Crystal record: CsY2TlTe4 (P-6m2)

This crystal was modelled from CsY2TlSe4 (P-6m2) by replacing Se by Te.

Method
We optimised the atoms and lattice with plane-wave HSE06 in VASP, keeping the symmetry. For comparison we relaxed it with r2SCAN (VASP) and the machine-learned potential PET-MAD-S 1.6.

Computing times, on virtual CPUs of a shared AMD EPYC server
Method | k-points | One run
HSE06 (VASP) | 4×4×1 | not given
r2SCAN (VASP) | 7×7×2 | not given
MS2 (GPAW) | 7×7×2 | 6.6 min on 6 CPUs
DSH (VASP) | 4×4×1 | not given
PET-MAD-S 1.6 | n/a | under 1 s on 1 CPU
One run is the wall time to compute the 8-atom cell from scratch, at fixed geometry with those k-points, plus any analysis of its bands, orbitals and charges, which differs between methods. One run of DSH (VASP) leaves out the run for its permittivity. Semilocal runs correct the energies, forces and stresses of HSE06 (VASP) for a coarse k-mesh, and a single run's time leaves them out.

Spin-orbit coupling is left out of the properties listed below, though the crystal holds Te and Tl. The HSE06 k-mesh is coarse, which can put its gap about 0.05 eV off.

Structure
{"space_group": "P-6m2 (No. 187)", "abc_angstrom": [4.478, 4.478, 17.105], "angles": [90, 90, 120], "sites": [["Te", "2i", 0.6667, 0.3333, 0.3618], ["Te", "2g", 0, 0, 0.1616], ["Y", "2h", 0.3333, 0.6667, 0.2615], ["Cs", "1e", 0.6667, 0.3333, 0], ["Tl", "1b", 0, 0, 0.5]]}

Cs has 6 Te at 3.79 Å; Y has 6 Te at 3.10 Å; Tl has 6 Te at 3.50 Å.

Properties
Property | HSE06 | r2SCAN | PET-MAD-S 1.6
Band gap (eV) | 1.71 | 1.44 | n/a
Formation energy (eV/atom) | −1.437 | −1.471 | −1.491
Volume per atom (Å³) | 37.13 | 37.36 | 37.26
Bulk modulus (GPa) | n/a | n/a | 30
Harmonic-mean electron mass (m_e) | n/a | 0.558 | n/a
Harmonic-mean hole mass (m_e) | n/a | 0.72 | n/a

In HSE06 the gap is indirect; the conduction edge is mainly Y d. SG4 typically makes a semiconductor's gap 1.2 eV too narrow. SG4 in the program VASP disagrees on the band gap, giving 0.81 eV. PBEsol in the program ABINIT disagrees on the band gap, giving 0.85 eV.

Stability
At 0 K, SG4 in the program VASP finds no imaginary vibration at the zone centre.